Ca2Au2MgZn3Ga2 (C2)

This crystal was built from SrAuZn2Ga (I4mm) by replacing Sr by Ca, then replacing 25% of the Zn by Mg in an ordered pattern.

We optimised the atoms and lattice with plane-wave r2SCAN in our DFT code, keeping the symmetry. For comparison we relaxed it with PBEsol (our DFT code) and the machine-learned potential PET-MAD-S 1.6.

Computing times, on virtual CPUs of a shared AMD EPYC server
Method | k-points | One run
r2SCAN (our DFT code) | 6×5×6 | 3 min on 1 CPU
r2SCAN (VASP) | 6×5×6 | not given
PBEsol (our DFT code) | 6×5×6 | 1.8 min on 1 CPU
r2SCAN+SOC (our DFT code) | 6×5×6 | 3.3 min on 4 CPUs
PET-MAD-S 1.6 | n/a | under 1 s on 1 CPU
One run is the wall time to compute the 10-atom cell from scratch, at fixed geometry with those k-points, plus any analysis of its bands, orbitals and charges, which differs between methods.

r2SCAN: This metal's shear constants change too much with the k-mesh or smearing to give. The density of states is a broadened average over interpolated bands, and can be 20% or more from the value at the Fermi level itself.

The crystal is monoclinic, C2 (No. 5), with a = 5.822 Å, b = 11.776 Å, c = 5.812 Å, β = 97.2°. Its sites are Mg 2b (0, 0.4973, 1/2); Zn 2a (0, 0.0241, 0), 2b (0, 0.9961, 1/2), 2a (0, 0.4852, 0); Ga 4c (0.240, 0.6388, 0.236); Ca 4c (0.236, 0.2521, 0.263); Au 4c (0.221, 0.8565, 0.226).

Property | r2SCAN | PBEsol | PET-MAD-S 1.6
Formation energy (eV/atom) | −0.481 | −0.447 | −0.495
Volume per atom (Å³) | 19.77 | 19.27 | 20.09
Bulk modulus (GPa) | 49 | 64 | 67
Density of states within 0.4 eV of E_F (states/eV per atom) | 0.40 | 0.42 | n/a

It has no band gap in r2SCAN.

At 0 K, PBEsol finds no imaginary vibration at the zone centre.